CeAlSn (I41md)

The starting structure is that of CeGaGe (I4_1md), with Ge replaced by Sn and Ga replaced by Al.

Structure relaxed by PBEsol in the program GPAW. Also run on that structure: r2SCAN (VASP) and vdW-DF-cx (VASP). Relaxed separately: the machine-learned potential PET-OMat-S.

Computing times, on virtual CPUs of a shared server
Method | k-points | One run
PBEsol (GPAW) | 8×8×8 | 5 min on 8 CPUs
vdW-DF-cx (VASP) | 8×8×8 | not given
r2SCAN (VASP) | 8×8×8 | not given
PET-OMat-S | n/a | under 1 s on 1 CPU
One run is the wall time to compute the 6-atom cell from scratch, at fixed geometry with those k-points, plus any analysis of its bands, orbitals and charges, which differs between methods.

A machine-learned potential finds that this structure, once disturbed, distorts and gains at least 7 meV per atom. The density of states is a broadened average over interpolated bands, and can be 20% or more from the value at the Fermi level itself. The spins were started parallel, and another order may lie lower.

data_CeAlSn
_symmetry_space_group_name_H-M 'I41md'
_symmetry_Int_Tables_number 109
_cell_length_a 4.352
_cell_length_b 4.352
_cell_length_c 15.755
_cell_angle_alpha 90
_cell_angle_beta 90
_cell_angle_gamma 90
loop_
_atom_site_label
_atom_site_fract_x
_atom_site_fract_y
_atom_site_fract_z
Al1 0 0 0.5859
Sn1 0 0 0.7496
Ce1 0 0 0.1676

Formation energy (eV/atom): PBEsol gives −0.419, PET-OMat-S gives −0.436
Spin moment per atom (μB): PBEsol gives 0.34, r2SCAN gives 0.36, vdW-DF-cx gives 0.34
Volume per atom (Å³): PBEsol gives 24.86, PET-OMat-S gives 25.93
Density of states at E_F (states/eV per atom): PBEsol gives 2.59, r2SCAN gives 1.72, vdW-DF-cx gives 2.32

It has no band gap in PBEsol, and the states at the Fermi level are mainly Ce f. In VASP, PBEsol gives a density of states at E_F of 2.38 states/eV per atom.

At 0 K, PET-OMat-S finds it unstable, with imaginary vibration at the zone centre (down to 43i cm⁻¹).